Relaxed structures from a DFT study of Sc on In's site in ZnInGaO4 (R3m); ordered model, neutral

They can include metastable forms, forms that only their symmetry keeps from distorting, and reference structures, such as a clean host or a free molecule. Many lattices were held, and may come from another functional.

A supercell with the defect (9 Ga, 8 In, 36 O, 1 Sc and 9 Zn atoms), relaxed in r2SCAN:
63
Lattice="-4.9757 -8.6182 0 -9.9514 0 0 3.3171 -3.8303 -8.603" pbc="T T T"
O -4.971 -10.529 -8.05
O -6.629 -7.657 -8.05
O -0.004 -7.657 -8.051
O -1.658 -4.791 -8.052
O -8.292 -10.531 -8.05
O -1.663 -10.528 -8.05
O -3.318 -7.66 -8.041
O -4.974 -4.792 -8.05
O 1.658 -4.787 -8.046
Ga -11.612 -10.534 -6.072
Ga -8.294 -10.535 -6.075
Ga -4.975 -10.534 -6.076
O -9.953 -9.578 -6.091
O -6.635 -9.577 -6.087
O -3.319 -9.579 -6.08
Ga -9.954 -7.661 -6.077
Ga -6.634 -7.66 -6.076
Ga -3.319 -7.662 -6.074
O -8.294 -6.706 -6.09
O -4.978 -6.704 -6.08
O -1.66 -6.705 -6.086
Ga -8.294 -4.789 -6.07
Ga -4.977 -4.79 -6.072
Ga -1.66 -4.791 -6.077
O -6.635 -3.832 -6.096
O -3.319 -3.832 -6.091
O -0.003 -3.831 -6.09
O -9.951 -7.663 -4.12
O -6.636 -7.658 -4.114
O -3.32 -7.662 -4.118
O -8.267 -4.772 -4.119
O -5.003 -4.769 -4.119
O -1.66 -4.787 -4.12
O -6.632 -1.949 -4.119
O -3.32 -1.917 -4.116
O 0.001 -1.918 -4.115
In -11.61 -6.704 -3.052
Sc -6.633 -3.83 -3.066
In -13.263 -9.583 -3.049
In -9.955 -9.582 -3.048
In -6.633 -9.575 -3.041
In -8.29 -6.696 -3.048
In -4.979 -6.695 -3.049
In -9.944 -3.831 -3.048
In -3.324 -3.831 -3.048
O -11.608 -8.622 -1.988
O -8.293 -8.616 -1.984
O -4.97 -8.615 -1.984
O -9.947 -5.743 -1.989
O -6.635 -5.691 -2.002
O -3.318 -5.742 -1.988
O -8.247 -2.901 -2.002
O -5.017 -2.898 -2.003
O -1.657 -2.874 -1.984
Zn -11.61 -8.618 -0.011
Zn -8.292 -8.616 -0.009
Zn -4.974 -8.616 -0.008
Zn -9.949 -5.742 -0.012
Zn -6.633 -5.738 -0.029
Zn -3.318 -5.743 -0.011
Zn -8.287 -2.873 -0.029
Zn -4.98 -2.874 -0.028
Zn -1.657 -2.87 -0.009

A supercell with the defect (25 Ga, 24 In, 100 O, 1 Sc and 25 Zn atoms), relaxed in r2SCAN:
175
Lattice="-8.2929 -4.7879 8.603 0 9.5758 8.603 -8.2929 4.7879 -8.603" pbc="T T T"
Ga -9.951 3.831 -6.07
Ga -6.635 3.831 -6.07
O -8.293 4.788 -6.094
Ga -8.293 6.702 -6.07
O -9.922 3.847 -4.119
O -6.664 3.847 -4.119
O -8.293 6.669 -4.119
Sc -8.293 4.788 -3.064
In -13.267 1.916 -3.047
In -9.946 1.925 -3.049
In -6.639 1.925 -3.049
In -3.319 1.916 -3.047
In -11.599 4.787 -3.048
In -4.987 4.787 -3.049
In -9.945 7.651 -3.049
In -6.64 7.651 -3.049
In -8.293 10.531 -3.047
O -11.604 2.876 -1.987
O -8.293 2.927 -2.001
O -4.982 2.876 -1.987
O -9.905 5.718 -2.001
O -6.681 5.718 -2.001
O -8.293 8.611 -1.987
Zn -11.608 2.874 -0.012
Zn -8.293 2.879 -0.028
Zn -4.978 2.874 -0.011
Zn -9.946 5.742 -0.028
Zn -6.64 5.742 -0.028
Zn -8.293 8.616 -0.011
O -13.267 1.916 0.555
O -9.947 1.919 0.553
O -6.639 1.919 0.553
O -3.319 1.916 0.555
O -11.604 4.79 0.553
O -8.293 4.788 0.563
O -4.982 4.79 0.553
O -9.95 7.654 0.553
O -6.636 7.654 0.553
O -8.293 10.532 0.555
Ga -11.61 -0.957 2.528
Ga -8.293 -0.957 2.528
Ga -4.975 -0.957 2.528
O -13.269 0.001 2.515
O -9.952 0.001 2.511
O -6.634 0.001 2.511
O -3.317 0 2.515
Ga -13.269 1.915 2.528
Ga -9.95 1.917 2.527
Ga -6.636 1.917 2.527
Ga -3.317 1.915 2.528
O -14.927 2.872 2.515
O -11.611 2.872 2.512
O -8.293 2.872 2.52
O -4.975 2.872 2.512
O -1.659 2.872 2.515
Ga -14.927 4.787 2.528
Ga -11.608 4.788 2.527
Ga -8.293 4.788 2.529
Ga -4.978 4.788 2.527
Ga -1.659 4.787 2.528
O -13.268 5.744 2.511
O -9.952 5.746 2.52
O -6.634 5.746 2.519
O -3.318 5.744 2.511
Ga -13.268 7.66 2.528
Ga -9.951 7.659 2.527
Ga -6.635 7.659 2.527
Ga -3.318 7.66 2.528
O -11.609 8.618 2.511
O -8.293 8.619 2.512
O -4.977 8.618 2.511
Ga -11.609 10.533 2.528
Ga -8.293 10.534 2.528
Ga -4.976 10.533 2.528
O -9.951 11.491 2.515
O -6.635 11.491 2.515
O -11.614 -0.957 4.483
O -8.293 -0.957 4.483
O -4.972 -0.957 4.483
O -13.273 1.912 4.486
O -9.954 1.914 4.484
O -6.631 1.914 4.484
O -3.313 1.912 4.486
O -14.929 4.784 4.483
O -11.612 4.786 4.484
O -8.293 4.788 4.485
O -4.974 4.786 4.484
O -1.657 4.784 4.483
O -13.268 7.66 4.483
O -9.951 7.663 4.484
O -6.635 7.663 4.484
O -3.318 7.66 4.483
O -11.607 10.536 4.483
O -8.293 10.539 4.486
O -4.978 10.536 4.483
In -8.293 -2.872 5.557
In -9.954 0 5.557
In -6.632 0 5.557
In -11.612 2.872 5.559
In -8.293 2.872 5.556
In -4.974 2.871 5.559
In -13.27 5.743 5.557
In -9.952 5.746 5.556
In -6.634 5.746 5.556
In -3.316 5.743 5.557
In -14.927 8.618 5.557
In -11.608 8.62 5.557
In -8.293 8.621 5.559
In -4.977 8.62 5.557
In -1.659 8.618 5.557
O -9.953 -1.915 6.619
O -6.633 -1.915 6.619
O -11.618 0.955 6.62
O -8.293 0.957 6.62
O -4.968 0.955 6.62
O -13.275 3.824 6.62
O -9.952 3.83 6.62
O -6.633 3.83 6.62
O -3.311 3.824 6.62
O -14.928 6.702 6.619
O -11.611 6.703 6.62
O -8.293 6.704 6.62
O -4.975 6.703 6.62
O -1.658 6.702 6.619
O -13.268 9.577 6.619
O -9.95 9.584 6.62
O -6.636 9.584 6.62
O -3.318 9.577 6.619
Zn -9.951 -1.916 8.593
Zn -6.635 -1.916 8.593
Zn -11.612 0.957 8.593
Zn -8.293 0.957 8.593
Zn -4.974 0.957 8.594
Zn -13.27 3.829 8.594
Zn -9.951 3.83 8.593
Zn -6.634 3.83 8.593
Zn -3.316 3.829 8.593
Zn -14.927 6.704 8.593
Zn -11.611 6.703 8.593
Zn -8.293 6.703 8.593
Zn -4.975 6.703 8.593
Zn -1.659 6.704 8.593
Zn -13.269 9.575 8.593
Zn -9.951 9.578 8.593
Zn -6.635 9.578 8.593
Zn -3.316 9.575 8.593
O -8.293 -2.872 9.161
O -9.953 0 9.159
O -6.633 0 9.159
O -11.61 2.873 9.159
O -8.293 2.872 9.159
O -4.975 2.873 9.159
O -13.27 5.745 9.159
O -9.952 5.746 9.159
O -6.634 5.746 9.159
O -3.316 5.745 9.159
O -14.926 8.618 9.161
O -11.61 8.619 9.159
O -8.293 8.619 9.159
O -4.976 8.619 9.159
O -1.66 8.618 9.161
O -8.293 0.957 11.115
Ga -8.293 2.873 11.131
O -9.952 3.83 11.116
O -6.634 3.83 11.116
Ga -9.952 5.746 11.131
Ga -6.634 5.746 11.131
O -11.61 6.703 11.115
O -8.293 6.703 11.116
O -4.975 6.703 11.115
O -8.293 2.872 13.086
O -9.952 5.746 13.086
O -6.634 5.746 13.086
O -8.293 4.788 15.224
Zn -8.293 4.788 17.199

A supercell with the defect (9 Ga, 8 In, 36 O, 1 Sc and 9 Zn atoms), relaxed in HSE06:
63
Lattice="-4.9688 -8.6062 0 -9.9376 0 0 3.3125 -3.825 -8.6122" pbc="T T T"
O -4.965 -10.515 -8.05
O -0.003 -7.647 -8.051
O -1.656 -4.784 -8.051
O -8.28 -10.517 -8.05
O -1.66 -10.514 -8.049
O -6.621 -7.647 -8.05
O -3.313 -7.649 -8.041
O -4.968 -4.785 -8.049
O 1.656 -4.78 -8.045
Ga -11.596 -10.52 -6.073
Ga -8.283 -10.52 -6.077
Ga -4.968 -10.519 -6.078
O -9.939 -9.564 -6.089
O -6.626 -9.564 -6.086
O -3.314 -9.565 -6.08
Ga -9.94 -7.651 -6.079
Ga -3.315 -7.652 -6.076
Ga -6.625 -7.65 -6.078
O -8.283 -6.697 -6.088
O -4.972 -6.695 -6.08
O -1.658 -6.696 -6.085
Ga -8.282 -4.782 -6.072
Ga -4.97 -4.784 -6.073
Ga -1.658 -4.784 -6.079
O -6.626 -3.826 -6.092
O -3.314 -3.827 -6.09
O -0.003 -3.826 -6.088
O -9.937 -7.652 -4.121
O -3.315 -7.652 -4.119
O -6.627 -7.648 -4.116
O -8.257 -4.766 -4.12
O -4.995 -4.763 -4.12
O -1.658 -4.78 -4.121
O -6.623 -1.945 -4.12
O -3.315 -1.914 -4.117
O 0.001 -1.916 -4.116
In -13.245 -9.57 -3.057
In -9.941 -9.569 -3.056
In -11.594 -6.694 -3.06
In -8.278 -6.687 -3.056
In -4.972 -6.686 -3.057
In -9.931 -3.826 -3.056
Sc -6.624 -3.825 -3.074
In -3.319 -3.825 -3.056
In -6.624 -9.562 -3.05
O -11.592 -8.609 -2.002
O -8.281 -8.604 -1.998
O -4.964 -8.603 -1.997
O -9.934 -5.735 -2.002
O -6.626 -5.686 -2.014
O -3.314 -5.735 -2.002
O -8.238 -2.896 -2.015
O -5.008 -2.893 -2.015
O -1.654 -2.87 -1.997
Zn -11.594 -8.606 -0.016
Zn -8.28 -8.605 -0.015
Zn -4.967 -8.604 -0.013
Zn -9.935 -5.735 -0.017
Zn -6.624 -5.731 -0.033
Zn -3.314 -5.736 -0.016
Zn -8.276 -2.869 -0.033
Zn -4.973 -2.87 -0.032
Zn -1.655 -2.866 -0.014

A supercell with the defect (9 Ga, 8 In, 36 O, 1 Sc and 9 Zn atoms), relaxed in PBEsol:
63
Lattice="-4.9748 -8.6167 0 -9.9497 0 0 3.3166 -3.8296 -8.5971" pbc="T T T"
O -8.29 -10.529 -8.047
O -4.97 -10.527 -8.047
O -1.663 -10.525 -8.046
O -6.628 -7.655 -8.047
O -3.318 -7.658 -8.037
O -0.004 -7.655 -8.048
O -4.973 -4.792 -8.046
O -1.658 -4.791 -8.049
O 1.657 -4.786 -8.041
Ga -11.61 -10.533 -6.066
Ga -8.292 -10.533 -6.071
Ga -4.973 -10.532 -6.071
O -9.951 -9.576 -6.087
O -6.634 -9.575 -6.083
O -3.318 -9.578 -6.074
Ga -9.952 -7.66 -6.072
Ga -6.632 -7.659 -6.071
Ga -3.318 -7.661 -6.07
O -8.293 -6.706 -6.085
O -4.978 -6.703 -6.074
O -1.66 -6.704 -6.081
Ga -8.292 -4.788 -6.064
Ga -4.976 -4.79 -6.066
Ga -1.66 -4.791 -6.073
O -6.634 -3.831 -6.094
O -3.318 -3.832 -6.088
O -0.003 -3.83 -6.085
O -9.949 -7.662 -4.115
O -6.636 -7.657 -4.108
O -3.32 -7.662 -4.112
O -8.26 -4.768 -4.113
O -5.008 -4.764 -4.113
O -1.66 -4.786 -4.115
O -6.63 -1.956 -4.113
O -3.32 -1.917 -4.11
O 0.001 -1.919 -4.108
Sc -6.632 -3.829 -3.062
In -13.261 -9.583 -3.045
In -9.954 -9.582 -3.044
In -6.632 -9.573 -3.035
In -11.609 -6.703 -3.049
In -8.288 -6.694 -3.044
In -4.98 -6.693 -3.045
In -9.942 -3.831 -3.045
In -3.324 -3.83 -3.044
O -11.606 -8.622 -1.986
O -8.293 -8.614 -1.981
O -4.969 -8.613 -1.981
O -9.945 -5.742 -1.987
O -6.635 -5.682 -2.001
O -3.319 -5.741 -1.986
O -8.24 -2.906 -2.002
O -5.023 -2.902 -2.002
O -1.657 -2.874 -1.981
Zn -11.608 -8.617 -0.011
Zn -8.29 -8.615 -0.009
Zn -4.973 -8.614 -0.006
Zn -9.946 -5.741 -0.012
Zn -6.631 -5.737 -0.031
Zn -3.318 -5.742 -0.011
Zn -8.285 -2.872 -0.031
Zn -4.98 -2.874 -0.031
Zn -1.657 -2.869 -0.009
